K6F4BrCl (C2/m)

This crystal was built from K3F2Br (Immm) by replacing 50% of the Br by Cl in an ordered pattern.

r2SCAN: meta-GGA DFT (our DFT code), gave the structure
HSE06: hybrid DFT (VASP), at the r2SCAN geometry
PBEsol: plane-wave DFT (our DFT code), relaxed for itself

Computing times, on virtual CPUs of a shared AMD EPYC server
Method | k-points | One run
r2SCAN (our DFT code) | 4×4×4 | 62 s on 1 CPU
PBEsol (our DFT code) | 4×4×4 | 39 s on 1 CPU
r2SCAN+D3(BJ) (our DFT code) | 4×4×4 | 32 s on 1 CPU
mTASK (VASP) | 4×4×4 | not given
HSE06 (VASP) | 2×3×3 | not given
DSH (our DFT code) | 2×3×3 | 89 s on 1 CPU
HSE06+BSE (VASP) | 3×4×4 | not given
One run is the wall time to compute the 12-atom cell from scratch, at fixed geometry with those k-points, plus any analysis of its bands, orbitals and charges, which differs between methods. One run of DSH (our DFT code) leaves out the run for its permittivity. The time of a method with +BSE in its name includes its semilocal bands and screening, but not the run whose gap it borrows.

The formation energy's elemental references include the Br2 molecule.

data_K6F4BrCl
_symmetry_space_group_name_H-M 'C2/m'
_symmetry_Int_Tables_number 12
_cell_length_a 6.703
_cell_length_b 13.431
_cell_length_c 6.702
_cell_angle_alpha 90
_cell_angle_beta 102.44
_cell_angle_gamma 90
loop_
_atom_site_label
_atom_site_fract_x
_atom_site_fract_y
_atom_site_fract_z
F1 0 0.3109 0.5
F2 0 0.19 0
K1 0 0 0
K2 0 0.5 0.5
K3 0.2532 0.3017 0.2519
Cl1 0 0 0.5
Br1 0 0.5 0

At 0 K, r2SCAN finds no imaginary vibration at the zone centre.

Band gap (eV): r2SCAN gives 5.55, HSE06 gives 6.25, PBEsol gives 4.87
Formation energy (eV/atom): r2SCAN gives −2.640, PBEsol gives −2.426
Volume per atom (Å³): r2SCAN gives 24.55, PBEsol gives 24.21
Mean static permittivity: r2SCAN gives 5.6, PBEsol gives 6.5
Bulk modulus (GPa): PBEsol gives 22
Harmonic-mean electron mass (m_e): r2SCAN gives 0.501, PBEsol gives 0.485

In r2SCAN the gap is direct in this ordered cell; the valence edge is mainly Br p and Cl p; the conduction edge is mainly K s. mTASK in the program VASP disagrees on the band gap, giving 10.38 eV. The hybrid DSH in our DFT code disagrees on the band gap, giving 9.02 eV. Excitons were added by the Bethe-Salpeter equation (HSE06+BSE, in VASP), on PBEsol bands moved rigidly to the gap of HSE06. A supercell's folded zone can make an indirect gap and its exciton count as direct. In tests, such excitons' binding energies lay up to 35% above those of published calculations. The ions are held still. In a polar crystal their screening weakens the real binding, at times severalfold if it is well under 1 eV. The equation's k-mesh and limited bands can put its refractive index 5% off, or 10% near the absorption edge. HSE06's gap is often 1 to 3 eV too narrow in a wide-gap crystal, and about 1 eV in a thin film, which puts the excitons too low by as much, and an index up to 15% too high. In HSE06+BSE, the lowest direct exciton's binding energy is 1.36 eV, the lowest bright exciton's energy is 4.89 eV and the mean refractive index at 589 nm is 1.59. The binding energy counts from the smallest direct gap, and that exciton is bright.